Relaxed structures: MoO3

One point defect at a time was put into MoO3: O vacancy (site 3 of 12); O vacancy (site 9 of 12); Mo vacancy (site 1 of 4). The perfect cell has 32 atoms. Its lattice was held, and the atoms relaxed.

MoO3 (P1), relaxed in r2SCAN:
32
Lattice="-5.0508 5.2342 0.017 5.6342 5.4184 -0.0128 5.2431 0.0265 -7.8427" pbc="T T T"
O 1.883 4.294 -7.813
O 7.225 4.386 -7.828
O 6.709 1.704 -7.702
O 4.521 3.969 -7.729
O 7 7.03 -7.7
O 4.813 9.295 -7.727
O 4.077 1.356 -7.397
O 4.369 6.682 -7.395
O 2.804 2.959 -5.699
O 0.568 5.225 -5.691
O 5.911 5.318 -5.706
O 3.096 8.286 -5.696
Mo 2.773 2.7 -3.99
Mo 0.325 5.228 -3.98
Mo 5.667 5.32 -3.995
Mo 3.064 8.026 -3.988
O -0.912 6.634 -3.89
O 4.431 6.726 -3.905
O 1.43 1.626 -3.804
O -0.788 3.922 -3.762
O 4.555 4.014 -3.777
O 1.722 6.952 -3.802
O 1.921 4.313 -3.477
O 2.213 9.64 -3.475
O 3.095 2.625 -1.784
O 0.304 5.568 -1.775
O 5.646 5.66 -1.79
O 3.386 7.952 -1.782
Mo 0.329 5.302 -0.068
Mo -2.202 7.924 -0.058
Mo 3.141 8.016 -0.073
Mo 0.621 10.629 -0.065

A neutral O vacancy (site 3 of 12) in MoO3 (P1), 32-atom cell, relaxed in r2SCAN:
31
Lattice="-5.0508 5.2342 0.017 5.6342 5.4184 -0.0128 5.2431 0.0265 -7.8427" pbc="T T T"
O 6.877 4.106 -7.826
O 7.053 9.104 -7.766
O 9.516 4.26 -7.693
O 1.841 6.61 -7.711
O 4.214 4.251 -7.617
O 4.103 1.455 -7.43
O 4.622 6.929 -7.331
O 2.791 2.868 -5.712
O 0.576 5.227 -5.712
O 6.011 5.397 -5.746
O 3.072 8.254 -5.7
Mo 2.816 2.672 -3.991
Mo 0.382 5.222 -3.988
Mo 5.727 5.331 -4.031
Mo 3.1 8.013 -3.991
O 4.593 4.026 -3.904
O -0.863 6.639 -3.874
O 4.48 6.734 -3.917
O -0.749 3.934 -3.752
O 1.761 6.939 -3.779
O 1.466 1.614 -3.743
O 1.969 4.317 -3.519
O 2.247 9.64 -3.496
O 3.114 2.652 -1.784
O 0.421 5.641 -1.775
O 5.656 5.574 -1.772
O 3.48 7.991 -1.805
Mo 2.814 2.697 -0.08
Mo -2.213 2.899 -0.093
Mo 5.578 5.394 -0.057
Mo 0.292 5.459 -0.058

A neutral O vacancy (site 3 of 12) in MoO3 (P1), 32-atom cell, relaxed in PBEsol:
31
Lattice="-5.1064 5.2887 0.0113 5.6045 5.3865 -0.0304 5.2648 0.0005 -7.798" pbc="T T T"
O 1.558 3.903 -7.689
O 7.01 4.188 -7.699
O 1.709 6.725 -7.705
O 4.537 9.382 -7.634
O 3.996 1.335 -7.457
O 4.348 4.093 -7.529
O 4.454 6.766 -7.429
O 2.781 2.778 -5.714
O 0.479 5.329 -5.689
O 5.935 5.492 -5.737
O 3.062 8.201 -5.689
Mo 2.832 2.642 -3.968
Mo 0.352 5.256 -3.952
Mo 5.633 5.395 -4.005
Mo 3.007 8.075 -3.956
O 4.501 4.065 -3.94
O -0.906 6.715 -3.81
O 4.437 6.77 -3.845
O 1.711 6.927 -3.754
O 1.474 1.58 -3.695
O -0.844 4.005 -3.74
O 1.888 4.289 -3.589
O 2.107 9.638 -3.57
O 3.065 2.716 -1.797
O 5.638 5.5 -1.808
O 0.393 5.588 -1.769
O 3.337 8.041 -1.815
Mo -2.209 2.871 -0.053
Mo -2.234 7.957 -0.059
Mo 0.511 10.636 -0.066
Mo 0.336 5.373 -0.038

A neutral O vacancy (site 9 of 12) in MoO3 (P1), 32-atom cell, relaxed in r2SCAN:
31
Lattice="-5.0508 5.2342 0.017 5.6342 5.4184 -0.0128 5.2431 0.0265 -7.8427" pbc="T T T"
O 9.546 4.431 -7.797
O 7.356 6.7 -7.787
O 4.722 7.028 -7.651
O 4.186 4.327 -7.635
O 2 6.591 -7.625
O 4.46 1.728 -7.534
O 6.917 4.091 -7.439
O 2.801 2.793 -5.738
O 0.42 5.257 -5.73
O 5.666 5.674 -5.616
O 3.412 8.011 -5.609
Mo 2.75 2.662 -4.007
Mo 0.293 5.205 -3.999
Mo 5.673 5.325 -3.91
Mo 3.069 8.021 -3.901
O 1.38 1.608 -3.766
O -0.81 3.875 -3.757
O 4.414 4.137 -3.741
O -0.905 6.645 -3.734
O 1.831 6.811 -3.735
O 2.151 9.584 -3.651
O 1.874 4.272 -3.635
O 5.66 5.728 -1.893
O 3.479 7.984 -1.886
O 2.903 2.792 -1.748
O 0.44 5.348 -1.74
O -3.662 3.979 -0.11
Mo 5.654 5.459 -0.122
Mo 3.218 7.983 -0.114
Mo 0.317 5.328 -0.019
Mo -2.169 7.903 -0.01

A neutral O vacancy (site 9 of 12) in MoO3 (P1), 32-atom cell, relaxed in PBEsol:
31
Lattice="-5.1064 5.2887 0.0113 5.6045 5.3865 -0.0304 5.2648 0.0005 -7.798" pbc="T T T"
O 9.588 4.319 -7.749
O 7.268 6.718 -7.745
O 4.216 4.264 -7.605
O 1.904 6.657 -7.6
O 4.63 6.973 -7.611
O 4.41 1.658 -7.513
O 6.945 4.097 -7.459
O 2.808 2.795 -5.715
O 0.395 5.295 -5.71
O 5.66 5.627 -5.609
O 3.333 8.036 -5.607
Mo 2.763 2.661 -3.971
Mo 0.265 5.246 -3.966
Mo 5.668 5.303 -3.888
Mo 3.02 8.042 -3.884
O -0.941 6.692 -3.752
O 1.406 1.562 -3.746
O -0.883 3.93 -3.743
O 4.368 4.142 -3.734
O 1.808 6.791 -3.73
O 1.804 4.233 -3.635
O 2.048 9.564 -3.64
O 5.645 5.68 -1.896
O 3.409 7.993 -1.894
O 2.92 2.778 -1.763
O 0.394 5.391 -1.76
Mo 0.045 0.038 -0.078
Mo -2.442 2.612 -0.074
O -3.666 4.053 -0.101
Mo 0.289 5.358 -0.026
Mo -2.236 7.969 -0.018

A neutral Mo vacancy (site 1 of 4) in MoO3 (P1), 32-atom cell, relaxed in r2SCAN:
31
Lattice="-5.0508 5.2342 0.017 5.6342 5.4184 -0.0128 5.2431 0.0265 -7.8427" pbc="T T T"
O 4.395 4.082 -7.76
O 7.175 4.246 -7.765
Mo 2.931 7.786 -7.83
O 9.646 6.013 -7.725
O 1.665 6.736 -7.543
O 7.171 6.856 -7.506
O 4.521 6.836 -7.36
O 2.971 2.918 -5.743
O 5.814 5.135 -5.681
O 0.423 5.127 -5.604
O 3.138 8.299 -5.613
Mo 2.866 2.609 -4.008
Mo 5.653 5.302 -3.983
O 1.739 1.299 -3.944
Mo 0.31 5.212 -3.935
O 4.76 6.979 -3.909
Mo 3.153 7.981 -3.906
O 2.034 6.666 -3.8
O -0.599 6.917 -3.792
O -1.062 4.192 -3.578
O 4.286 4.307 -3.615
O 1.699 3.998 -3.493
O 1.935 9.394 -3.356
O 2.979 2.492 -1.731
O 0.437 5.63 -1.699
O 5.518 6.148 -1.717
O 3.428 7.862 -1.715
O 4.846 5.418 -0.907
O -3.722 4.054 -0.18
Mo -2.647 2.784 -0.025
Mo 0.372 5.323 -0.016

A neutral Mo vacancy (site 1 of 4) in MoO3 (P1), 32-atom cell, relaxed in PBEsol:
31
Lattice="-5.1064 5.2887 0.0113 5.6045 5.3865 -0.0304 5.2648 0.0005 -7.798" pbc="T T T"
Mo 5.593 5.304 -7.8
Mo 2.928 7.795 -7.783
O 7.071 4.137 -7.685
O 9.602 5.933 -7.715
O 4.316 4.078 -7.645
O 1.71 6.656 -7.646
O 7.176 6.757 -7.541
O 4.514 6.836 -7.365
O 2.927 2.841 -5.694
O 5.841 5.219 -5.658
O 0.417 5.286 -5.601
O 3.085 8.246 -5.636
Mo 2.854 2.639 -3.935
Mo 0.286 5.277 -3.924
Mo 5.683 5.288 -3.947
O 4.656 6.931 -3.898
Mo 3.134 7.982 -3.899
O 1.666 1.368 -3.78
O 1.932 6.732 -3.737
O -0.716 6.909 -3.742
O -1.059 4.176 -3.644
O 4.321 4.245 -3.648
O 1.705 4.074 -3.535
O 1.914 9.449 -3.395
O 5.462 6.118 -1.756
O 3.048 2.636 -1.725
O 0.37 5.557 -1.704
O 3.38 7.933 -1.738
O 4.792 5.366 -0.94
O 1.772 9.403 -0.157
Mo -2.68 2.807 -0.013
